Relaxed structures: MgSiAs2O8

A uniaxial stress strained MgSiAs2O8 along [010]. Positive strain is tensile. Indices refer to the conventional cell of the ordered crystal (Amm2). The atoms and the rest of the lattice relaxed, so that the only stress is the imposed one.

MgSiAs2O8 (Amm2), -2% uniaxial strain along [010], relaxed in r2SCAN (VASP):
{"group": "Amm2", "cell": {"a": 5.813, "b": 6.267, "c": 7.283}, "sites": [["As", "2a", 0, 0, 0.6736], ["As", "2b", 0.5, 0, 0.3339], ["Mg", "2a", 0, 0, 0.0624], ["O", "4c", 0.2385, 0, 0.8236], ["O", "4c", 0.303, 0, 0.1615], ["O", "4d", 0, 0.2026, 0.5323], ["O", "4e", 0.5, 0.2155, 0.4696], ["Si", "2b", 0.5, 0, 0.9563]]}

MgSiAs2O8 (Amm2), -2% uniaxial strain along [010], relaxed in PBEsol (VASP):
{"group": "Amm2", "cell": {"a": 5.844, "b": 6.296, "c": 7.326}, "sites": [["As", "2a", 0, 0, 0.6732], ["As", "2b", 0.5, 0, 0.3335], ["Mg", "2a", 0, 0, 0.0619], ["O", "4c", 0.2383, 0, 0.8253], ["O", "4c", 0.3032, 0, 0.1598], ["O", "4d", 0, 0.2027, 0.5311], ["O", "4e", 0.5, 0.2151, 0.4712], ["Si", "2b", 0.5, 0, 0.9565]]}

MgSiAs2O8 (Amm2), -1% uniaxial strain along [010], relaxed in r2SCAN (VASP):
{"group": "Amm2", "cell": {"a": 5.805, "b": 6.331, "c": 7.256}, "sites": [["As", "2a", 0, 0, 0.6725], ["As", "2b", 0.5, 0, 0.3352], ["Mg", "2a", 0, 0, 0.0618], ["O", "4c", 0.2385, 0, 0.8237], ["O", "4c", 0.3032, 0, 0.1613], ["O", "4d", 0, 0.2028, 0.5329], ["O", "4e", 0.5, 0.2154, 0.4692], ["Si", "2b", 0.5, 0, 0.9563]]}

MgSiAs2O8 (Amm2), -1% uniaxial strain along [010], relaxed in PBEsol (VASP):
{"group": "Amm2", "cell": {"a": 5.837, "b": 6.36, "c": 7.3}, "sites": [["As", "2a", 0, 0, 0.672], ["As", "2b", 0.5, 0, 0.3349], ["Mg", "2a", 0, 0, 0.0614], ["O", "4c", 0.2383, 0, 0.8254], ["O", "4c", 0.3034, 0, 0.1597], ["O", "4d", 0, 0.2029, 0.5317], ["O", "4e", 0.5, 0.2151, 0.4709], ["Si", "2b", 0.5, 0, 0.9565]]}

MgSiAs2O8 (Amm2), +1% uniaxial strain along [010], relaxed in r2SCAN (VASP):
{"group": "Amm2", "cell": {"a": 5.79, "b": 6.459, "c": 7.207}, "sites": [["As", "2a", 0, 0, 0.6701], ["As", "2b", 0.5, 0, 0.3376], ["Mg", "2a", 0, 0, 0.061], ["O", "4c", 0.2387, 0, 0.8239], ["O", "4c", 0.3034, 0, 0.1609], ["O", "4d", 0, 0.2029, 0.5341], ["O", "4e", 0.5, 0.2149, 0.4686], ["Si", "2b", 0.5, 0, 0.9563]]}

MgSiAs2O8 (Amm2), +1% uniaxial strain along [010], relaxed in PBEsol (VASP):
{"group": "Amm2", "cell": {"a": 5.822, "b": 6.488, "c": 7.249}, "sites": [["As", "2a", 0, 0, 0.6695], ["As", "2b", 0.5, 0, 0.3375], ["Mg", "2a", 0, 0, 0.0606], ["O", "4c", 0.2384, 0, 0.8255], ["O", "4c", 0.3036, 0, 0.1594], ["O", "4d", 0, 0.2031, 0.5327], ["O", "4e", 0.5, 0.2147, 0.4703], ["Si", "2b", 0.5, 0, 0.9565]]}

MgSiAs2O8 (Amm2), +2% uniaxial strain along [010], relaxed in r2SCAN (VASP):
{"group": "Amm2", "cell": {"a": 5.783, "b": 6.523, "c": 7.185}, "sites": [["As", "2a", 0, 0, 0.669], ["As", "2b", 0.5, 0, 0.3388], ["Mg", "2a", 0, 0, 0.0606], ["O", "4c", 0.2389, 0, 0.824], ["O", "4c", 0.3036, 0, 0.1607], ["O", "4d", 0, 0.2028, 0.5347], ["O", "4e", 0.5, 0.2144, 0.4683], ["Si", "2b", 0.5, 0, 0.9563]]}

MgSiAs2O8 (Amm2), +2% uniaxial strain along [010], relaxed in PBEsol (VASP):
{"group": "Amm2", "cell": {"a": 5.814, "b": 6.553, "c": 7.227}, "sites": [["As", "2a", 0, 0, 0.6682], ["As", "2b", 0.5, 0, 0.3388], ["Mg", "2a", 0, 0, 0.0602], ["O", "4c", 0.2386, 0, 0.8256], ["O", "4c", 0.3037, 0, 0.1592], ["O", "4d", 0, 0.203, 0.5333], ["O", "4e", 0.5, 0.2143, 0.4701], ["Si", "2b", 0.5, 0, 0.9565]]}

MgSiAs2O8 (Amm2), +2% uniaxial strain along [010], other dimensions held, relaxed in r2SCAN (VASP):
{"group": "Amm2", "cell": {"a": 5.796, "b": 6.523, "c": 7.234}, "sites": [["As", "2a", 0, 0, 0.6708], ["As", "2b", 0.5, 0, 0.3366], ["Mg", "2a", 0, 0, 0.0607], ["O", "4c", 0.2382, 0, 0.8252], ["O", "4c", 0.3041, 0, 0.1594], ["O", "4d", 0, 0.2028, 0.5375], ["O", "4e", 0.5, 0.2141, 0.4659], ["Si", "2b", 0.5, 0, 0.9559]]}

MgSiAs2O8 (Amm2), +2% uniaxial strain along [010], other dimensions held, relaxed in PBEsol (VASP):
{"group": "Amm2", "cell": {"a": 5.828, "b": 6.553, "c": 7.274}, "sites": [["As", "2a", 0, 0, 0.6701], ["As", "2b", 0.5, 0, 0.3366], ["Mg", "2a", 0, 0, 0.0602], ["O", "4c", 0.2379, 0, 0.8268], ["O", "4c", 0.3042, 0, 0.1579], ["O", "4d", 0, 0.203, 0.5362], ["O", "4e", 0.5, 0.214, 0.4677], ["Si", "2b", 0.5, 0, 0.9561]]}
